Relaxed structures: Cs2PbSnCl6

A uniaxial stress strained Cs2PbSnCl6 along [110]. Positive strain is tensile. The atoms and the rest of the lattice relaxed, so that the only stress is the imposed one.

Cs2PbSnCl6 (P4/m), -1% uniaxial strain along [110], relaxed in PBEsol (GPAW):
{"group": "P2/m", "cell": {"a": 7.694, "b": 5.636, "c": 7.698, "beta": 90.64}, "sites": [["Cl", "1a", 0, 0, 0], ["Cl", "1g", 0.5, 0, 0.5], ["Cl", "2n", 0.1902, 0.5, 0.6961], ["Cl", "2n", 0.3065, 0.5, 0.1876], ["Cs", "1c", 0, 0, 0.5], ["Cs", "1d", 0.5, 0, 0], ["Pb", "1h", 0.5, 0.5, 0.5], ["Sn", "1b", 0, 0.5, 0]]}

Cs2PbSnCl6 (P4/m), -2% uniaxial strain along [110], relaxed in PBEsol (GPAW):
{"group": "P2/m", "cell": {"a": 7.659, "b": 5.651, "c": 7.667, "beta": 91.29}, "sites": [["Cl", "1a", 0, 0, 0], ["Cl", "1g", 0.5, 0, 0.5], ["Cl", "2n", 0.1891, 0.5, 0.695], ["Cl", "2n", 0.3105, 0.5, 0.1837], ["Cs", "1c", 0, 0, 0.5], ["Cs", "1d", 0.5, 0, 0], ["Pb", "1h", 0.5, 0.5, 0.5], ["Sn", "1b", 0, 0.5, 0]]}

Cs2PbSnCl6 (P4/m), -3% uniaxial strain along [110], relaxed in PBEsol (GPAW):
{"group": "P2/m", "cell": {"a": 7.622, "b": 5.666, "c": 7.637, "beta": 91.95}, "sites": [["Cl", "1a", 0, 0, 0], ["Cl", "1g", 0.5, 0, 0.5], ["Cl", "2n", 0.1877, 0.5, 0.6937], ["Cl", "2n", 0.3147, 0.5, 0.1794], ["Cs", "1c", 0, 0, 0.5], ["Cs", "1d", 0.5, 0, 0], ["Pb", "1h", 0.5, 0.5, 0.5], ["Sn", "1b", 0, 0.5, 0]]}

Cs2PbSnCl6 (P4/m), -3% uniaxial strain along [110], other dimensions held, relaxed in PBEsol (GPAW):
{"group": "P2/m", "cell": {"a": 7.616, "b": 5.622, "c": 7.616, "beta": 91.74}, "sites": [["Cl", "1a", 0, 0, 0], ["Cl", "1g", 0.5, 0, 0.5], ["Cl", "2n", 0.1801, 0.5, 0.3138], ["Cl", "2n", 0.3064, 0.5, 0.8121], ["Cs", "1c", 0, 0, 0.5], ["Cs", "1d", 0.5, 0, 0], ["Pb", "1h", 0.5, 0.5, 0.5], ["Sn", "1b", 0, 0.5, 0]]}
